Computed properties of MnGe3Se3Te (P4/mmm)

MnGe3Se3Te was modelled from SnGe3Se3Te (P4/mmm; itself made from GeSe by substitution) by replacing Sn by Mn.

GPAW relaxed the cell in PBEsol, with GPAW's PBE PAW data sets, plane waves to 550 eV, Gaussian smearing of 0.1 eV. A copy was also relaxed with the machine-learned potential MACE-MPA-0.

Computing times, on virtual CPUs of a shared server
Method | k-points | One run
PBEsol (GPAW) | 6×6×6 | 2.6 min on 2 CPUs
MACE-MPA-0 | n/a | under 1 s on 1 CPU
One run is the wall time to compute the 8-atom cell from scratch, at fixed geometry with those k-points, plus any analysis of its bands, orbitals and charges, which differs between methods.

A machine-learned potential finds that this structure, once disturbed, distorts and gains at least 22 meV per atom. The density of states is a broadened average over interpolated bands, and can be 20% or more from the value at the Fermi level itself. The orbitals' densities at the program's own Fermi level add up to more than the PBEsol density of states. Two such values in three are over 10% too low, and some by half. The formation energy's elemental references include antiferromagnetic fcc Mn. Bulk MnGe3Se3Te was computed with parallel spins. At its relaxed geometry under PBEsol, the lower of two antiparallel starts ends about 135 meV per magnetic atom lower, so the moment, gap and stability given are not the ground state's.

data_MnGe3Se3Te
_symmetry_space_group_name_H-M 'P4/mmm'
_symmetry_Int_Tables_number 123
_cell_length_a 5.613
_cell_length_b 5.613
_cell_length_c 5.564
_cell_angle_alpha 90
_cell_angle_beta 90
_cell_angle_gamma 90
loop_
_atom_site_label
_atom_site_fract_x
_atom_site_fract_y
_atom_site_fract_z
Ge1 0 0 0
Ge2 0 0.5 0.5
Se1 0 0 0.5
Se2 0 0.5 0
Mn1 0.5 0.5 0
Te1 0.5 0.5 0.5

Property | PBEsol | MACE-MPA-0
Formation energy (eV/atom) | −0.155 | −0.202
Spin moment per atom (μB) | 0.62 | n/a
Volume per atom (Å³) | 21.91 | 23.04
Bulk modulus (GPa) | n/a | 61
Density of states at E_F (states/eV per atom) | 0.09 | n/a

It has no band gap in PBEsol.

At 0 K, MACE-MPA-0 finds it unstable, with imaginary vibration at the zone centre (down to 83i cm⁻¹).